Relaxed structures: RbCuCl3

Films of RbCuCl3 with (100) faces were cut to different thicknesses. Each has the bulk's composition, and bare surfaces. Indices refer to the conventional cell of the ordered crystal (I4/mcm). The in-plane lattice was held at the bulk's, and all atoms relaxed.

RbCuCl3 (I4/mcm), relaxed in r2SCAN (VASP):
{"group": "I4/mcm", "cell": {"a": 7.147, "c": 9.455}, "sites": [["Cl", "4b", 0, 0.5, 0.25], ["Cl", "8h", 0.2194, 0.2806, 0], ["Cu", "4d", 0, 0.5, 0], ["Rb", "4a", 0, 0, 0.25]]}

RbCuCl3 (I4/mcm), relaxed in PBEsol (VASP):
{"group": "I4/mcm", "cell": {"a": 7.034, "c": 9.385}, "sites": [["Cl", "4b", 0, 0.5, 0.25], ["Cl", "8h", 0.222, 0.278, 0], ["Cu", "4d", 0, 0.5, 0], ["Rb", "4a", 0, 0, 0.25]]}

The (100) surface of RbCuCl3 (I4/mcm), 3.5 Å film, relaxed in r2SCAN (VASP):
10
Lattice="7.147 0 0 0 9.4544 0 0 0 16.1205" pbc="T T F"
Cl 1.77 0 6.798
Cl 5.377 4.727 6.798
Cu 0 0 8.06
Cl 0 2.364 8.06
Rb 3.573 2.364 8.06
Cu 0 4.727 8.06
Cl 0 7.091 8.06
Rb 3.573 7.091 8.06
Cl 5.377 0 9.323
Cl 1.77 4.727 9.323

The (100) surface of RbCuCl3 (I4/mcm), 3.5 Å film, relaxed in PBEsol (VASP):
10
Lattice="7.0361 0 0 0 9.3856 0 0 0 16.1205" pbc="T T F"
Cl 1.748 0 6.799
Cl 5.288 4.693 6.799
Cu 0 0 8.06
Cl 0 2.346 8.06
Rb 3.518 2.346 8.06
Cu 0 4.693 8.06
Cl 0 7.039 8.06
Rb 3.518 7.039 8.06
Cl 5.288 0 9.322
Cl 1.748 4.693 9.322

The (100) surface of RbCuCl3 (I4/mcm), 7.0 Å film, relaxed in r2SCAN (VASP):
20
Lattice="7.147 0 0 0 9.4544 0 0 0 19.636" pbc="T T F"
Cl 1.841 0 6.602
Cl 5.306 4.727 6.602
Cl 0 2.364 7.859
Cl 0 7.091 7.859
Cu 0.154 0 7.962
Cu 6.993 4.727 7.962
Rb 3.573 2.364 8.179
Rb 3.573 7.091 8.179
Cl 5.596 0 9.366
Cl 1.551 4.727 9.366
Cl 2.023 0 10.27
Cl 5.124 4.727 10.27
Rb 0 2.364 11.457
Rb 0 7.091 11.457
Cu 3.727 0 11.674
Cu 3.42 4.727 11.674
Cl 3.573 2.364 11.777
Cl 3.573 7.091 11.777
Cl 5.415 0 13.034
Cl 1.732 4.727 13.034

The (100) surface of RbCuCl3 (I4/mcm), 7.0 Å film, relaxed in PBEsol (VASP):
20
Lattice="7.0361 0 0 0 9.3856 0 0 0 19.636" pbc="T T F"
Cl 1.813 0 6.626
Cl 5.223 4.693 6.626
Cl 0 2.346 7.89
Cl 0 7.039 7.89
Cu 0.156 0 8.001
Cu 6.88 4.693 8.001
Rb 3.518 2.346 8.184
Rb 3.518 7.039 8.184
Cl 5.498 0 9.385
Cl 1.538 4.693 9.385
Cl 1.98 0 10.251
Cl 5.056 4.693 10.251
Rb 0 2.346 11.452
Rb 0 7.039 11.452
Cu 3.674 0 11.635
Cu 3.362 4.693 11.635
Cl 3.518 2.346 11.746
Cl 3.518 7.039 11.746
Cl 5.331 0 13.01
Cl 1.705 4.693 13.01

The (100) surface of RbCuCl3 (I4/mcm), 10.5 Å film, relaxed in r2SCAN (VASP):
30
Lattice="7.147 0 0 0 9.4544 0 0 0 23.1514" pbc="T T F"
Cl 1.782 0 6.509
Cl 5.365 4.727 6.509
Cl 0 2.364 7.835
Cl 0 7.091 7.835
Cu 0.152 0 7.948
Cu 6.995 4.727 7.948
Rb 3.573 2.364 8.046
Rb 3.573 7.091 8.046
Cl 5.582 0 9.352
Cl 1.565 4.727 9.352
Cl 1.956 0 10.083
Cl 5.191 4.727 10.083
Cu 3.573 0 11.576
Rb 0 2.364 11.576
Cl 3.573 2.364 11.576
Cu 3.573 4.727 11.576
Rb 0 7.091 11.576
Cl 3.573 7.091 11.576
Cl 5.191 0 13.069
Cl 1.956 4.727 13.069
Cl 1.565 0 13.8
Cl 5.582 4.727 13.8
Rb 3.573 2.364 15.105
Rb 3.573 7.091 15.105
Cu 6.995 0 15.203
Cu 0.152 4.727 15.203
Cl 0 2.364 15.316
Cl 0 7.091 15.316
Cl 5.365 0 16.642
Cl 1.782 4.727 16.642

The (100) surface of RbCuCl3 (I4/mcm), 10.5 Å film, relaxed in PBEsol (VASP):
30
Lattice="7.0361 0 0 0 9.3856 0 0 0 23.1514" pbc="T T F"
Cl 1.754 0 6.559
Cl 5.282 4.693 6.559
Cl 0 2.346 7.88
Cl 0 7.039 7.88
Cu 0.152 0 8.007
Cu 6.884 4.693 8.007
Rb 3.518 2.346 8.079
Rb 3.518 7.039 8.079
Cl 5.477 0 9.384
Cl 1.559 4.693 9.384
Cl 1.912 0 10.091
Cl 5.124 4.693 10.091
Cu 3.518 0 11.576
Rb 0 2.346 11.576
Cl 3.518 2.346 11.576
Cu 3.518 4.693 11.576
Rb 0 7.039 11.576
Cl 3.518 7.039 11.576
Cl 5.124 0 13.06
Cl 1.912 4.693 13.06
Cl 1.559 0 13.767
Cl 5.477 4.693 13.767
Cu 6.884 0 15.144
Rb 3.518 2.346 15.072
Cu 0.152 4.693 15.144
Rb 3.518 7.039 15.072
Cl 0 2.346 15.272
Cl 0 7.039 15.272
Cl 5.282 0 16.592
Cl 1.754 4.693 16.592

The (100) surface of RbCuCl3 (I4/mcm), 14.1 Å film, relaxed in r2SCAN (VASP):
40
Lattice="7.147 0 0 0 9.4544 0 0 0 26.6668" pbc="T T F"
Cl 1.778 0 6.473
Cl 5.369 4.727 6.473
Cl 0 2.364 7.8
Cl 0 7.091 7.8
Cu 0.158 0 7.921
Cu 6.989 4.727 7.921
Rb 3.573 2.364 8.018
Rb 3.573 7.091 8.018
Cl 5.596 0 9.33
Cl 1.551 4.727 9.33
Cl 1.988 0 10.019
Cl 5.159 4.727 10.019
Rb 0 2.364 11.49
Cl 3.573 2.364 11.544
Rb 0 7.091 11.49
Cl 3.573 7.091 11.544
Cu 3.552 0 11.578
Cu 3.595 4.727 11.578
Cl 5.185 0 13.066
Cl 1.962 4.727 13.066
Cl 1.611 0 13.601
Cl 5.536 4.727 13.601
Cu 7.125 0 15.089
Cl 0 2.364 15.123
Cu 0.022 4.727 15.089
Cl 0 7.091 15.123
Rb 3.573 2.364 15.177
Rb 3.573 7.091 15.177
Cl 5.561 0 16.648
Cl 1.586 4.727 16.648
Cl 2.022 0 17.337
Cl 5.125 4.727 17.337
Rb 0 2.364 18.649
Rb 0 7.091 18.649
Cu 3.731 0 18.745
Cu 3.416 4.727 18.745
Cl 3.573 2.364 18.867
Cl 3.573 7.091 18.867
Cl 5.352 0 20.194
Cl 1.795 4.727 20.194

The (100) surface of RbCuCl3 (I4/mcm), 14.1 Å film, relaxed in PBEsol (VASP):
40
Lattice="7.0361 0 0 0 9.3856 0 0 0 26.6668" pbc="T T F"
Cl 1.753 0 6.531
Cl 5.283 4.693 6.531
Cl 0 2.346 7.85
Cl 0 7.039 7.85
Cu 0.157 0 7.984
Cu 6.879 4.693 7.984
Rb 3.518 2.346 8.061
Rb 3.518 7.039 8.061
Cl 5.491 0 9.368
Cl 1.545 4.693 9.368
Cl 1.949 0 10.042
Cl 5.087 4.693 10.042
Rb 0 2.346 11.504
Rb 0 7.039 11.504
Cu 3.492 0 11.605
Cl 3.518 2.346 11.559
Cu 3.544 4.693 11.605
Cl 3.518 7.039 11.559
Cl 5.12 0 13.079
Cl 1.916 4.693 13.079
Cl 1.602 0 13.588
Cl 5.434 4.693 13.588
Cu 7.01 0 15.062
Cl 0 2.346 15.107
Cu 0.026 4.693 15.062
Cl 0 7.039 15.107
Rb 3.518 2.346 15.163
Rb 3.518 7.039 15.163
Cl 5.467 0 16.624
Cl 1.569 4.693 16.624
Cl 1.973 0 17.298
Cl 5.063 4.693 17.298
Rb 0 2.346 18.605
Rb 0 7.039 18.605
Cu 3.675 0 18.683
Cu 3.361 4.693 18.683
Cl 3.518 2.346 18.817
Cl 3.518 7.039 18.817
Cl 5.271 0 20.136
Cl 1.765 4.693 20.136
